Crystal record: K3GdAs2S8 (C2/c)

The starting structure is Materials Project mp-1193182.

Method
VASP relaxed the atoms and the lattice in PBE+U, with PBE PAW potentials (S, K_sv, As, Gd), a 520 eV cutoff, Gaussian smearing of 0.05 eV, U = 6 eV on Gd f and 3×3×3 k-points along the computed cell's own vectors. The spins are collinear and spin–orbit coupling is left out, so no moment has an orbital part. An atom's moment is the part within a sphere round it, so the atoms' moments needn't add up to the cell's. In a test, a search of spin orders like the one below ended with antiparallel spins for three in four known antiferromagnets, and with parallel ones for seven in eight ferromagnets.

Computing times, on virtual CPUs of a shared Intel Xeon server
Method | k-points | Work | Runs | Total CPU time
PBE+U (VASP) | 3×3×3 | 1 cell of 28 atoms, relaxed | 3 | 7.7 h
A total includes any relaxation, mostly from another method's geometry, and further runs for band edges, spin states, other properties or references, whose cells and meshes can differ.

The PBE+U formation energy is against the pure elements, each relaxed by the same method. It includes the fitted corrections of Wang et al. (2021) that the Materials Project uses: −0.503 eV for each S. In a test on known compounds, such values lay typically 0.05 eV per atom from measured enthalpies, and over 0.18 in one case of ten. It doesn't show whether the crystal is stable against other compounds.

Structure
The crystal is monoclinic (C2/c). Its 28-atom cell in JSON:
{"lattice_angstrom": [[5.2679, -9.709, -0.028], [5.2679, 9.709, -0.028], [-4.2133, 0.0, 8.0679]], "species": ["S", "S", "S", "S", "S", "S", "S", "S", "S", "S", "S", "S", "S", "S", "S", "S", "K", "K", "K", "K", "K", "K", "As", "As", "As", "As", "Gd", "Gd"], "fractional": [[0.269, 0.2372, 0.1265], [0.7628, 0.731, 0.3735], [0.731, 0.7628, 0.8735], [0.2372, 0.269, 0.6265], [0.869, 0.1603, 0.0279], [0.8397, 0.131, 0.4721], [0.131, 0.8397, 0.9721], [0.1603, 0.869, 0.5279], [0.527, 0.8756, 0.0585], [0.1244, 0.473, 0.4415], [0.473, 0.1244, 0.9415], [0.8756, 0.527, 0.5585], [0.8602, 0.5024, 0.1589], [0.4976, 0.1398, 0.3411], [0.1398, 0.4976, 0.8411], [0.5024, 0.8602, 0.6589], [0.0031, 0.9969, 0.25], [0.9969, 0.0031, 0.75], [0.5, 0.5, 0.0], [0.5, 0.5, 0.5], [0.7454, 0.2546, 0.75], [0.2546, 0.7454, 0.25], [0.3437, 0.0922, 0.0998], [0.9078, 0.6563, 0.4002], [0.6563, 0.9078, 0.9002], [0.0922, 0.3437, 0.5998], [0.757, 0.243, 0.25], [0.243, 0.757, 0.75]]}

Spin moments in μB, in the same order of atoms:
PBE+U: 0.00 0.00 0.00 0.00 −0.01 −0.01 −0.01 −0.01 −0.02 −0.02 −0.02 −0.02 −0.01 −0.01 −0.01 −0.01 0.00 0.00 0.00 0.00 0.00 0.00 0.00 0.00 0.00 0.00 6.87 6.87

Results
Net spin moment of the 28-atom cell: PBE+U gives 14.00 μB
Formation energy: PBE+U gives −1.192 eV/atom
Volume: PBE+U gives 29.39 Å³ per atom

In PBE+U the state given has parallel spins, and a gap at the computed k-points. Its spins started with sizes of 7 μB on Gd. The crystal was first relaxed from a start with parallel spins, and one other pattern of signs was then tried at that geometry. The first state is the one given. The other had antiparallel spins that cancel, and lay within 1 meV per atom of Gd of it, above or below. So small a difference leaves the true order open. The relaxation kept the symmetry of the atoms and their starting spins. Any distortions of under 0.02 Å were then averaged out.